Relaxed structures: TiMo

The outermost plane of Ti on both faces of a (010) film of TiMo was replaced by Cu, Nb or Ta. The film has 8 atoms in its cell. They relaxed, at the in-plane lattice that an earlier step gave it.

A (010) film of TiMo, about 9 Å thick ({110} on the underlying cubic axes), relaxed in PBEsol (Quantum ESPRESSO):
8
Lattice="4.2464 0 0 0 3.133 0 0 0 19.937" pbc="T T F"
Ti 0 1.567 6.512
Mo 2.123 0 6.681
Ti 0 0 8.779
Mo 2.123 1.567 8.859
Mo 2.123 0 11.077
Ti 0 1.567 11.158
Mo 2.123 1.567 13.256
Ti 0 0 13.425

A (010) film of TiMo, about 9 Å thick ({110} on the underlying cubic axes), with Cu for the outermost Ti, relaxed in PBEsol (Quantum ESPRESSO):
8
Lattice="4.2464 0 0 0 3.133 0 0 0 19.9036" pbc="T T F"
Cu 0 1.567 6.68
Mo 2.123 0 6.886
Ti 0 0 8.752
Mo 2.123 1.567 8.821
Mo 2.123 0 11.083
Ti 0 1.567 11.151
Mo 2.123 1.567 13.018
Cu 0 0 13.224

A (010) film of TiMo, about 9 Å thick ({110} on the underlying cubic axes), with Nb for the outermost Ti, relaxed in PBEsol (Quantum ESPRESSO):
8
Lattice="4.2464 0 0 0 3.133 0 0 0 19.9036" pbc="T T F"
Nb 0 1.567 6.415
Mo 2.123 0 6.666
Ti 0 0 8.756
Mo 2.123 1.567 8.849
Mo 2.123 0 11.055
Ti 0 1.567 11.147
Mo 2.123 1.567 13.237
Nb 0 0 13.488

A (010) film of TiMo, about 9 Å thick ({110} on the underlying cubic axes), with Ta for the outermost Ti, relaxed in PBEsol (Quantum ESPRESSO):
8
Lattice="4.2464 0 0 0 3.133 0 0 0 19.9036" pbc="T T F"
Ta 0 1.567 6.427
Mo 2.123 0 6.647
Ti 0 0 8.759
Mo 2.123 1.567 8.847
Mo 2.123 0 11.056
Ti 0 1.567 11.144
Mo 2.123 1.567 13.257
Ta 0 0 13.476
